Relaxed structures: Ni2TiO4

The amount of Al in Ni2TiO4 was varied, by putting it in place of one Ti atom in cells of 56 and 28 atoms. In each cell the atoms and the lattice relaxed.

Al substituting for Ti in Ni2TiO4 (Fd-3m), 12.5% Al, spin-polarized, relaxed in PBEsol (VASP):
{"group": "P-43m", "cell": {"a": 8.24}, "sites": [["Al", "1a", 0, 0, 0], ["Ni", "4e", 0.3747, 0.3747, 0.6253], ["Ni", "12i", 0.1237, 0.1237, 0.6285], ["O", "4e", 0.1268, 0.1268, 0.8732], ["O", "4e", 0.379, 0.379, 0.379], ["O", "12i", 0.1212, 0.1212, 0.3807], ["O", "12i", 0.1289, 0.3705, 0.6295], ["Ti", "3c", 0, 0.5, 0.5], ["Ti", "4e", 0.2493, 0.2493, 0.2493]]}

Al substituting for Ti in Ni2TiO4 (Fd-3m), 25% Al, spin-polarized, relaxed in PBEsol (VASP):
{"group": "P-4m2", "cell": {"a": 5.8, "c": 8.239}, "sites": [["Al", "1d", 0, 0, 0.5], ["Ni", "4j", 0, 0.2482, 0.8715], ["Ni", "4k", 0.246, 0.5, 0.6227], ["O", "4j", 0, 0.2431, 0.1194], ["O", "4j", 0, 0.2555, 0.6264], ["O", "4k", 0.2412, 0.5, 0.8699], ["O", "4k", 0.2624, 0.5, 0.3784], ["Ti", "1b", 0.5, 0.5, 0], ["Ti", "2g", 0, 0.5, 0.2513]]}
